Lu4Co2Ni11B4 (Cmmm)

The starting structure is that of Lu4Ni13C4 (Cmmm), with the Ni on one of its sites replaced by Co, and C replaced by B.

VASP relaxed the atoms and the lattice in PBE, with PBE PAW potentials (B, Co, Ni_pv, Lu_3), a 520 eV cutoff, Gaussian smearing of 0.1 eV and 3×3×7 k-points along the computed cell's own vectors. The spins are collinear and spin–orbit coupling is left out, so no moment has an orbital part. An atom's moment is the part within a sphere round it, so the atoms' moments needn't add up to the cell's. In a test, such moments on V to Ni lay typically 0.2 to 0.4 μB from measured ordered moments. In a test, a search of spin orders like the one below ended with antiparallel spins for three in four known antiferromagnets, and with parallel ones for seven in eight ferromagnets.

Computing times, on virtual CPUs of a shared Intel Xeon server
Method | k-points | Work | Runs | Total CPU time
PBE (VASP) | 3×3×7 | 1 cell of 21 atoms, relaxed | 3 | 3 h
A total includes any relaxation, mostly from another method's geometry, and further runs for band edges, spin states, other properties or references, whose cells and meshes can differ.

The PBE formation energy is against the pure elements, each relaxed by the same method, and has no fitted corrections. In a test on known compounds, such values lay typically 0.05 eV per atom from measured enthalpies, and over 0.18 in one case of ten. It doesn't show whether the crystal is stable against other compounds.

The crystal is orthorhombic (Cmmm). Its 21-atom cell in POSCAR format:
Lu4Co2Ni11B4
1.0
5.9134 -6.0318 0
5.9134 6.0318 0
0 0 3.8344
B Co Ni Lu
4 2 11 4
Direct
0.5 0 0.5
0 0.5 0.5
0.935 0.065 0.5
0.065 0.935 0.5
0.5 0 0
0 0.5 0
0.5 0.5 0.5
0.7102 0.0803 0.5
0.2898 0.9197 0.5
0.9197 0.2898 0.5
0.0803 0.7102 0.5
0.5781 0.7874 0.5
0.4219 0.2126 0.5
0.2126 0.4219 0.5
0.7874 0.5781 0.5
0.6214 0.6214 0
0.3786 0.3786 0
0.3101 0.6899 0
0.6899 0.3101 0
0.8481 0.8481 0
0.1519 0.1519 0

Spin moments in μB, in the same order of atoms:
PBE: −0.02 −0.02 0.01 0.01 0.68 0.68 0.04 0.04 0.04 0.04 0.04 0.04 0.04 0.04 0.04 0.05 0.05 −0.03 −0.03 −0.01 −0.01

Property | Method and value
Net spin moment of the 21-atom cell | PBE gives 1.65 μB
Formation energy | PBE gives −0.356 eV/atom
Volume | PBE gives 13.03 Å³ per atom

In PBE the state given has parallel spins, and no gap or one of under 0.1 eV. Its spins started with sizes of 2.5 μB on Co and 1.5 μB on Ni. The crystal was first relaxed from a start with parallel spins, and one other pattern of signs was then tried at that geometry. The first state is the one given. The other had antiparallel spins that cancel, and lay 4 meV per atom of Co above it. So small a difference leaves the true order open. The relaxation kept the symmetry of the atoms and their starting spins. Any distortions of under 0.02 Å were then averaged out.